Relaxed structures: HgZn7Se8

One point defect at a time was put into HgZn7Se8: Zn vacancy (site 7 of 7); Se vacancy (site 5 of 8). The perfect cell has 32 atoms. Its lattice was held, and the atoms relaxed.

HgZn7Se8 (Pm), relaxed in r2SCAN:
{"group": "Pm", "cell": {"a": 7.021, "b": 4.043, "c": 13.452, "beta": 99.93}, "sites": [["Hg", "1b", 0.245, 0.5, 0.2456], ["Se", "1a", 0.1881, 0, 0.5636], ["Se", "1a", 0.459, 0, 0.3233], ["Se", "1a", 0.688, 0, 0.063], ["Se", "1a", 0.9358, 0, 0.8093], ["Se", "1b", 0.1824, 0.5, 0.0476], ["Se", "1b", 0.4386, 0.5, 0.8113], ["Se", "1b", 0.6895, 0.5, 0.5663], ["Se", "1b", 0.9214, 0.5, 0.3179], ["Zn", "1a", 0.2505, 0, 0.75], ["Zn", "1a", 0.5044, 0, 0.5068], ["Zn", "1a", 0.7506, 0, 0.2501], ["Zn", "1a", 0.9932, 0, 0.9942], ["Zn", "1b", 0.5038, 0.5, 0.9973], ["Zn", "1b", 0.7501, 0.5, 0.7503], ["Zn", "1b", 0.9997, 0.5, 0.5035]]}

HgZn7Se8 (Pm), relaxed in PBEsol:
{"group": "Pm", "cell": {"a": 6.978, "b": 4.021, "c": 13.368, "beta": 99.95}, "sites": [["Hg", "1b", 0.2452, 0.5, 0.246], ["Se", "1a", 0.188, 0, 0.5635], ["Se", "1a", 0.4587, 0, 0.323], ["Se", "1a", 0.6879, 0, 0.0628], ["Se", "1a", 0.9359, 0, 0.8094], ["Se", "1b", 0.1825, 0.5, 0.048], ["Se", "1b", 0.4384, 0.5, 0.8113], ["Se", "1b", 0.6895, 0.5, 0.5661], ["Se", "1b", 0.9214, 0.5, 0.3177], ["Zn", "1a", 0.2505, 0, 0.7501], ["Zn", "1a", 0.5043, 0, 0.5068], ["Zn", "1a", 0.7508, 0, 0.2497], ["Zn", "1a", 0.9934, 0, 0.9945], ["Zn", "1b", 0.5037, 0.5, 0.9974], ["Zn", "1b", 0.7501, 0.5, 0.7504], ["Zn", "1b", 0.9998, 0.5, 0.5034]]}

HgZn7Se8 (Pm), relaxed in r2SCAN+D4:
{"group": "Pm", "cell": {"a": 6.994, "b": 4.027, "c": 13.402, "beta": 99.93}, "sites": [["Hg", "1b", 0.2448, 0.5, 0.2453], ["Se", "1a", 0.1881, 0, 0.5637], ["Se", "1a", 0.459, 0, 0.3233], ["Se", "1a", 0.688, 0, 0.063], ["Se", "1a", 0.9358, 0, 0.8093], ["Se", "1b", 0.1824, 0.5, 0.0473], ["Se", "1b", 0.4387, 0.5, 0.8113], ["Se", "1b", 0.6896, 0.5, 0.5663], ["Se", "1b", 0.9214, 0.5, 0.318], ["Zn", "1a", 0.2505, 0, 0.7501], ["Zn", "1a", 0.5043, 0, 0.5069], ["Zn", "1a", 0.7507, 0, 0.2501], ["Zn", "1a", 0.993, 0, 0.9942], ["Zn", "1b", 0.504, 0.5, 0.9973], ["Zn", "1b", 0.7501, 0.5, 0.7503], ["Zn", "1b", 0.9998, 0.5, 0.5036]]}

A neutral Zn vacancy (site 7 of 7) in HgZn7Se8 (Pm), 32-atom cell, relaxed in r2SCAN:
31
Lattice="0 -8.0857 0 7.0208 -4.0429 0.0053 -2.3302 4.0429 13.2488" pbc="T T T"
Zn 3.479 -6.064 0.121
Zn 3.474 -2.021 0.083
Zn 0.042 -4.041 0.165
Zn 0.042 -0.002 0.165
Se 3.463 -6.064 2.535
Se 3.504 -2.021 2.531
Se 0.04 -4.091 2.571
Se 0.04 0.048 2.571
Zn 4.713 -8.035 3.276
Zn 4.713 -4.093 3.276
Zn 1.118 -2.021 3.27
Se 1.158 -6.064 5.594
Se 1.175 -2.021 5.742
Se 4.679 -8.091 5.778
Se 4.679 -4.038 5.778
Zn 2.295 -8.019 6.47
Zn -1.087 -6.064 6.524
Zn 5.862 -6.064 6.547
Zn 2.295 -4.109 6.47
Se 2.215 -4.048 8.946
Se 2.215 0.005 8.946
Se -1.042 -2.021 9.033
Se -1.042 2.021 9.024
Hg 3.539 -6.064 10.024
Zn -0.003 -4.044 9.96
Hg 3.537 -2.021 10.014
Zn -0.003 0.002 9.96
Se 0.008 -4.04 12.432
Se 0.008 -0.003 12.432
Se 3.524 -6.064 12.635
Se 3.524 -2.021 12.625

A neutral Zn vacancy (site 7 of 7) in HgZn7Se8 (Pm), 32-atom cell, relaxed in PBEsol:
31
Lattice="0 -8.0411 0 6.9779 -4.0205 0.0043 -2.3179 4.0205 13.1655" pbc="T T T"
Zn 3.458 -6.031 0.133
Zn 3.454 -2.01 0.087
Zn 0.04 -4.018 0.174
Zn 0.04 -0.003 0.174
Se 3.405 -6.031 2.538
Se 3.483 -2.01 2.523
Se 0.057 -4.1 2.573
Se 0.057 0.08 2.573
Zn 4.69 -7.981 3.244
Zn 4.69 -4.08 3.244
Zn 1.098 -2.01 3.237
Se 1.149 -6.031 5.505
Se 4.65 -8.047 5.737
Se 4.65 -4.015 5.737
Se 1.169 -2.01 5.703
Zn 2.276 -7.966 6.424
Zn 2.276 -4.095 6.424
Zn -1.074 -6.031 6.477
Zn 5.825 -6.031 6.502
Se 2.202 -4.027 8.887
Se 2.202 0.006 8.887
Se -1.037 -2.01 8.976
Se -1.036 2.01 8.962
Zn -0.005 -4.022 9.904
Hg 3.515 -2.01 9.947
Zn -0.005 0.002 9.904
Hg 3.516 -6.031 9.958
Se 0.005 -4.017 12.36
Se 0.005 -0.004 12.36
Se 3.5 -2.01 12.548
Se 3.501 -6.031 12.554

A neutral Zn vacancy (site 7 of 7) in HgZn7Se8 (Pm), 32-atom cell, relaxed in r2SCAN+D4:
31
Lattice="0 -8.054 0 6.9938 -4.027 0.0052 -2.3214 4.027 13.1998" pbc="T T T"
Zn 3.463 -6.04 0.127
Zn 3.46 -2.013 0.084
Zn 0.044 -4.026 0.17
Zn 0.044 -0.001 0.17
Se 3.433 -6.04 2.534
Se 3.49 -2.013 2.524
Se 0.048 -4.089 2.57
Se 0.048 0.062 2.57
Zn 4.697 -8.001 3.26
Zn 4.697 -4.08 3.26
Zn 1.11 -2.013 3.255
Se 1.153 -6.04 5.553
Se 1.171 -2.013 5.72
Se 4.661 -8.059 5.755
Se 4.661 -4.022 5.755
Zn 2.285 -7.985 6.441
Zn 2.285 -4.096 6.441
Zn -1.081 -6.04 6.495
Zn 5.838 -6.04 6.522
Se 2.207 -4.032 8.908
Se 2.207 0.005 8.908
Se -1.039 -2.013 8.998
Se -1.038 2.013 8.986
Zn -0.003 -4.029 9.923
Zn -0.003 0.002 9.923
Hg 3.525 -6.04 9.991
Hg 3.524 -2.013 9.983
Se 0.008 -4.024 12.385
Se 0.008 -0.003 12.385
Se 3.51 -6.04 12.592
Se 3.51 -2.013 12.587

A neutral Se vacancy (site 5 of 8) in HgZn7Se8 (Pm), 32-atom cell, relaxed in r2SCAN:
31
Lattice="0 -8.0857 0 7.0208 -4.0429 0.0053 -2.3302 4.0429 13.2488" pbc="T T T"
Zn 3.542 -6.064 0.025
Zn 0.161 -3.8 0.03
Zn 3.212 -2.021 0.035
Zn 0.161 -0.242 0.03
Se 0.006 -4.05 2.439
Se 3.534 -2.021 2.441
Se 0.006 0.007 2.439
Se 3.516 -6.064 2.462
Zn 4.685 -8.066 3.316
Zn 1.192 -6.064 3.273
Zn 4.685 -4.063 3.316
Zn 1.184 -2.021 3.341
Se 1.158 -6.064 5.693
Se 4.683 -8.077 5.759
Se 4.683 -4.051 5.759
Se 1.183 -2.021 5.79
Zn 5.864 -10.107 6.577
Zn 2.336 -8.04 6.621
Zn 2.336 -4.089 6.621
Zn -1.171 -2.021 6.675
Se -1.128 2.021 9.002
Se 2.359 -4.376 9.058
Se -1.23 -2.021 9.12
Se 2.359 0.333 9.058
Hg 3.197 -2.021 9.426
Zn 0.048 -3.999 9.626
Zn 0.048 -0.044 9.626
Hg 3.61 -6.064 11.664
Se 0.046 -4.011 12.299
Se 0.046 -0.032 12.299
Se 3.504 -2.021 12.372

A neutral Se vacancy (site 5 of 8) in HgZn7Se8 (Pm), 32-atom cell, relaxed in PBEsol:
31
Lattice="0 -8.0411 0 6.9779 -4.0205 0.0043 -2.3179 4.0205 13.1655" pbc="T T T"
Zn 3.516 -6.031 0.022
Zn 0.144 -3.807 0.008
Zn 3.235 -2.01 0.004
Zn 0.144 -0.214 0.008
Se 3.494 -6.031 2.447
Se 0.004 -4.029 2.419
Se 3.513 -2.01 2.418
Se 0.004 0.009 2.419
Zn 4.655 -8.026 3.292
Zn 1.181 -6.031 3.253
Zn 4.655 -4.036 3.292
Zn 1.176 -2.01 3.309
Se 4.653 -8.034 5.728
Se 1.154 -6.031 5.668
Se 4.653 -4.028 5.728
Se 1.172 -2.01 5.762
Zn -1.15 -6.031 6.533
Zn 2.323 -8 6.589
Zn 2.323 -4.062 6.589
Zn -1.169 -2.01 6.638
Se 2.351 -4.36 9.024
Se 2.351 0.34 9.024
Se -1.116 2.01 8.954
Se -1.256 -2.01 9.084
Hg 3.212 -2.01 9.411
Zn 0.047 -3.968 9.591
Zn 0.047 -0.053 9.591
Hg 3.57 -6.031 11.501
Se 0.045 -3.983 12.209
Se 0.045 -0.037 12.209
Se 3.474 -2.01 12.278

A neutral Se vacancy (site 5 of 8) in HgZn7Se8 (Pm), 32-atom cell, relaxed in r2SCAN+D4:
31
Lattice="0 -8.054 0 6.9938 -4.027 0.0052 -2.3214 4.027 13.1998" pbc="T T T"
Zn 3.531 -6.04 0.021
Zn 0.153 -3.802 0.018
Zn 3.223 -2.013 0.023
Zn 0.153 -0.225 0.018
Se 0.005 -4.035 2.425
Se 3.523 -2.013 2.428
Se 0.005 0.008 2.425
Se 3.504 -6.04 2.452
Zn 4.668 -8.036 3.303
Zn 1.187 -6.04 3.258
Zn 4.668 -4.045 3.303
Zn 1.18 -2.013 3.326
Se 4.665 -8.045 5.74
Se 1.153 -6.04 5.673
Se 4.665 -4.036 5.74
Se 1.178 -2.013 5.773
Zn 5.84 -10.067 6.556
Zn 2.328 -8.007 6.6
Zn 2.328 -4.074 6.6
Zn -1.169 -2.013 6.655
Se 2.353 -4.368 9.034
Se 2.353 0.341 9.034
Se -1.127 2.013 8.974
Se -1.235 -2.013 9.096
Hg 3.18 -2.013 9.396
Zn 0.046 -3.984 9.603
Zn 0.046 -0.043 9.603
Hg 3.594 -6.04 11.603
Se 0.049 -3.994 12.25
Se 0.049 -0.033 12.25
Se 3.492 -2.013 12.319
